Relaxed structures: In2AlAs2Sb

In In2AlAs2Sb, every As atom was replaced by N or P. Each began in the structure of In2AlAs2Sb, and the atoms and the lattice relaxed within its symmetry.

In2AlAs2Sb (I-4m2), relaxed in r2SCAN (VASP):
{"group": "I-4m2", "cell": {"a": 4.326, "c": 18.248}, "sites": [["Al", "2d", 0, 0.5, 0.75], ["As", "4e", 0, 0, 0.1799], ["In", "4f", 0, 0.5, 0.0954], ["Sb", "2b", 0, 0, 0.5]]}

In2AlAs2Sb (I-4m2), relaxed in PBEsol (VASP):
{"group": "I-4m2", "cell": {"a": 4.323, "c": 18.134}, "sites": [["Al", "2d", 0, 0.5, 0.75], ["As", "4e", 0, 0, 0.1797], ["In", "4f", 0, 0.5, 0.0954], ["Sb", "2b", 0, 0, 0.5]]}

In2AlAs2Sb (I-4m2), relaxed in LDA (CP2K):
{"group": "I-4m2", "cell": {"a": 4.289, "c": 17.982}, "sites": [["Al", "2d", 0, 0.5, 0.75], ["As", "4e", 0, 0, 0.1797], ["In", "4f", 0, 0.5, 0.0951], ["Sb", "2b", 0, 0, 0.5]]}

In2AlN2Sb (I-4m2), relaxed in PBEsol (VASP):
{"group": "I-4m2", "cell": {"a": 3.222, "c": 20.987}, "sites": [["Al", "2d", 0, 0.5, 0.75], ["In", "4f", 0, 0.5, 0.1334], ["N", "4e", 0, 0, 0.2017], ["Sb", "2b", 0, 0, 0.5]]}

In2AlN2Sb (I-4m2), relaxed in LDA (CP2K):
{"group": "I-4m2", "cell": {"a": 3.197, "c": 20.891}, "sites": [["Al", "2d", 0, 0.5, 0.75], ["In", "4f", 0, 0.5, 0.1335], ["N", "4e", 0, 0, 0.2021], ["Sb", "2b", 0, 0, 0.5]]}

In2AlP2Sb (I-4m2), relaxed in LDA (CP2K):
{"group": "I-4m2", "cell": {"a": 4.187, "c": 17.559}, "sites": [["Al", "2d", 0, 0.5, 0.75], ["In", "4f", 0, 0.5, 0.0994], ["P", "4e", 0, 0, 0.1823], ["Sb", "2b", 0, 0, 0.5]]}

In2AlP2Sb (I-4m2), held on the lattice of In2AlAs2Sb, relaxed in r2SCAN (VASP):
{"group": "I-4m2", "cell": {"a": 4.327, "c": 18.25}, "sites": [["Al", "2d", 0, 0.5, 0.75], ["In", "4f", 0, 0.5, 0.0991], ["P", "4e", 0, 0, 0.182], ["Sb", "2b", 0, 0, 0.5]]}

In2AlP2Sb (I-4m2), held on the lattice of In2AlAs2Sb, relaxed in PBEsol (VASP):
{"group": "I-4m2", "cell": {"a": 4.323, "c": 18.134}, "sites": [["Al", "2d", 0, 0.5, 0.75], ["In", "4f", 0, 0.5, 0.0993], ["P", "4e", 0, 0, 0.1818], ["Sb", "2b", 0, 0, 0.5]]}

In2AlP2Sb (I-4m2), held on the lattice of In2AlAs2Sb, relaxed in LDA (CP2K):
{"group": "I-4m2", "cell": {"a": 4.289, "c": 17.982}, "sites": [["Al", "2d", 0, 0.5, 0.75], ["In", "4f", 0, 0.5, 0.0989], ["P", "4e", 0, 0, 0.1817], ["Sb", "2b", 0, 0, 0.5]]}
